Relaxed structures: PbSi11

In PbSi11, every Pb atom was replaced by C or Ge. Each began in the structure of PbSi11, and the atoms and the lattice relaxed within its symmetry.

GeSi11 (P3m1), held on the lattice of PbSi11, relaxed in PBEsol:
{"group": "P3m1", "cell": {"a": 3.902, "c": 19.361}, "sites": [["Ge", "1a", 0, 0, 0.1251], ["Si", "1a", 0, 0, 0.2519], ["Si", "1a", 0, 0, 0.6253], ["Si", "1a", 0, 0, 0.7494], ["Si", "1b", "1/3", "2/3", 0.2935], ["Si", "1b", "1/3", "2/3", 0.4176], ["Si", "1b", "1/3", "2/3", 0.7911], ["Si", "1b", "1/3", "2/3", 0.9153], ["Si", "1c", "2/3", "1/3", 0.0808], ["Si", "1c", "2/3", "1/3", 0.4594], ["Si", "1c", "2/3", "1/3", 0.5835], ["Si", "1c", "2/3", "1/3", 0.957]]}
